Relaxed structures: TiNb2CN2

In TiNb2CN2, every Ti atom was replaced by V, Zr or Mo. Each began in the structure of TiNb2CN2, and the atoms and the lattice relaxed within its symmetry.

TiNb2CN2 (I4/mmm), relaxed in GAM (VASP):
{"group": "I4/mmm", "cell": {"a": 3.082, "c": 13.606}, "sites": [["C", "2b", 0, 0, 0.5], ["N", "4e", 0, 0, 0.1668], ["Nb", "4e", 0, 0, 0.3511], ["Ti", "2a", 0, 0, 0]]}

TiNb2CN2 (I4/mmm), relaxed in HSE06 (our DFT code):
{"group": "I4/mmm", "cell": {"a": 3.07, "c": 13.291}, "sites": [["C", "2b", 0, 0, 0.5], ["N", "4e", 0, 0, 0.1673], ["Nb", "4e", 0, 0, 0.3462], ["Ti", "2a", 0, 0, 0]]}

TiNb2CN2 (I4/mmm), relaxed in HISS (our DFT code):
{"group": "I4/mmm", "cell": {"a": 3.06, "c": 13.264}, "sites": [["C", "2b", 0, 0, 0.5], ["N", "4e", 0, 0, 0.1678], ["Nb", "4e", 0, 0, 0.3467], ["Ti", "2a", 0, 0, 0]]}

VNb2CN2 (I4/mmm), relaxed in GAM (VASP):
{"group": "I4/mmm", "cell": {"a": 3.038, "c": 13.849}, "sites": [["C", "2b", 0, 0, 0.5], ["N", "4e", 0, 0, 0.1651], ["Nb", "4e", 0, 0, 0.3562], ["V", "2a", 0, 0, 0]]}

VNb2CN2 (I4/mmm), relaxed in HSE06 (our DFT code):
{"group": "I4/mmm", "cell": {"a": 3.031, "c": 13.383}, "sites": [["C", "2b", 0, 0, 0.5], ["N", "4e", 0, 0, 0.168], ["Nb", "4e", 0, 0, 0.3505], ["V", "2a", 0, 0, 0]]}

VNb2CN2 (I4/mmm), relaxed in HISS (our DFT code):
{"group": "I4/mmm", "cell": {"a": 3.021, "c": 13.384}, "sites": [["C", "2b", 0, 0, 0.5], ["N", "4e", 0, 0, 0.1687], ["Nb", "4e", 0, 0, 0.3516], ["V", "2a", 0, 0, 0]]}

ZrNb2CN2 (I4/mmm), relaxed in GAM (VASP):
{"group": "I4/mmm", "cell": {"a": 3.189, "c": 13.572}, "sites": [["C", "2b", 0, 0, 0.5], ["N", "4e", 0, 0, 0.1719], ["Nb", "4e", 0, 0, 0.3446], ["Zr", "2a", 0, 0, 0]]}

ZrNb2CN2 (I4/mmm), relaxed in HSE06 (our DFT code):
{"group": "I4/mmm", "cell": {"a": 3.175, "c": 13.351}, "sites": [["C", "2b", 0, 0, 0.5], ["N", "4e", 0, 0, 0.171], ["Nb", "4e", 0, 0, 0.3403], ["Zr", "2a", 0, 0, 0]]}

ZrNb2CN2 (I4/mmm), relaxed in HISS (our DFT code):
{"group": "I4/mmm", "cell": {"a": 3.169, "c": 13.31}, "sites": [["C", "2b", 0, 0, 0.5], ["N", "4e", 0, 0, 0.1714], ["Nb", "4e", 0, 0, 0.3408], ["Zr", "2a", 0, 0, 0]]}

MoNb2CN2 (I4/mmm), unstable to distortion according to a learned potential, relaxed in GAM (VASP):
{"group": "I4/mmm", "cell": {"a": 3.08, "c": 13.917}, "sites": [["C", "2b", 0, 0, 0.5], ["Mo", "2a", 0, 0, 0], ["N", "4e", 0, 0, 0.1683], ["Nb", "4e", 0, 0, 0.3549]]}

MoNb2CN2 (I4/mmm), unstable to distortion according to a learned potential, relaxed in r2SCAN+D3(BJ)+SOC (our DFT code):
{"group": "I4/mmm", "cell": {"a": 3.096, "c": 13.296}, "sites": [["C", "2b", 0, 0, 0.5], ["Mo", "2a", 0, 0, 0], ["N", "4e", 0, 0, 0.1683], ["Nb", "4e", 0, 0, 0.3438]]}

MoNb2CN2 (I4/mmm), unstable to distortion according to a learned potential, relaxed in HSE06 (our DFT code):
{"group": "I4/mmm", "cell": {"a": 3.084, "c": 13.281}, "sites": [["C", "2b", 0, 0, 0.5], ["Mo", "2a", 0, 0, 0], ["N", "4e", 0, 0, 0.1686], ["Nb", "4e", 0, 0, 0.3451]]}

MoNb2CN2 (I4/mmm), unstable to distortion according to a learned potential, relaxed in HISS (our DFT code):
{"group": "I4/mmm", "cell": {"a": 3.077, "c": 13.302}, "sites": [["C", "2b", 0, 0, 0.5], ["Mo", "2a", 0, 0, 0], ["N", "4e", 0, 0, 0.1702], ["Nb", "4e", 0, 0, 0.348]]}

VNb2CN2 (I4/mmm), held on the lattice of TiNb2CN2, relaxed in PBEsol (our DFT code):
{"group": "I4/mmm", "cell": {"a": 3.075, "c": 13.178}, "sites": [["C", "2b", 0, 0, 0.5], ["N", "4e", 0, 0, 0.1642], ["Nb", "4e", 0, 0, 0.3448], ["V", "2a", 0, 0, 0]]}

VNb2CN2 (I4/mmm), held on the lattice of TiNb2CN2, relaxed in GAM (VASP):
{"group": "I4/mmm", "cell": {"a": 3.082, "c": 13.606}, "sites": [["C", "2b", 0, 0, 0.5], ["N", "4e", 0, 0, 0.1657], ["Nb", "4e", 0, 0, 0.3537], ["V", "2a", 0, 0, 0]]}

VNb2CN2 (I4/mmm), held on the lattice of TiNb2CN2, relaxed in r2SCAN+D3(BJ)+SOC (our DFT code):
{"group": "I4/mmm", "cell": {"a": 3.083, "c": 13.256}, "sites": [["C", "2b", 0, 0, 0.5], ["N", "4e", 0, 0, 0.1662], ["Nb", "4e", 0, 0, 0.3475], ["V", "2a", 0, 0, 0]]}

VNb2CN2 (I4/mmm), held on the lattice of TiNb2CN2, relaxed in HSE06 (our DFT code):
{"group": "I4/mmm", "cell": {"a": 3.07, "c": 13.294}, "sites": [["C", "2b", 0, 0, 0.5], ["N", "4e", 0, 0, 0.1676], ["Nb", "4e", 0, 0, 0.3494], ["V", "2a", 0, 0, 0]]}
